Relaxed structures: HgCuAs

Hydrostatic pressure was applied to HgCuAs. The atoms and the lattice relaxed at each pressure.

HgCuAs (P4/nmm), unstable to distortion according to a learned potential, relaxed in PBE (Quantum ESPRESSO):
{"group": "P4/nmm", "origin": 2, "cell": {"a": 3.935, "c": 7.381}, "sites": [["As", "2c", 0.25, 0.25, 0.3931], ["Cu", "2c", 0.25, 0.25, 0.7134], ["Hg", "2a", 0.25, 0.75, 0]]}

HgCuAs (P4/nmm), at 1.5 GPa, relaxed in PBE (Quantum ESPRESSO):
{"group": "P4/nmm", "origin": 2, "cell": {"a": 3.909, "c": 7.309}, "sites": [["As", "2c", 0.25, 0.25, 0.3888], ["Cu", "2c", 0.25, 0.25, 0.712], ["Hg", "2a", 0.25, 0.75, 0]]}

HgCuAs (P4/nmm), at 3 GPa, relaxed in PBE (Quantum ESPRESSO):
{"group": "P4/nmm", "origin": 2, "cell": {"a": 3.892, "c": 7.254}, "sites": [["As", "2c", 0.25, 0.25, 0.3856], ["Cu", "2c", 0.25, 0.25, 0.7111], ["Hg", "2a", 0.25, 0.75, 0]]}

HgCuAs (P4/nmm), at 6 GPa, relaxed in PBE (Quantum ESPRESSO):
{"group": "P4/nmm", "origin": 2, "cell": {"a": 3.855, "c": 7.154}, "sites": [["As", "2c", 0.25, 0.25, 0.3816], ["Cu", "2c", 0.25, 0.25, 0.7103], ["Hg", "2a", 0.25, 0.75, 0]]}
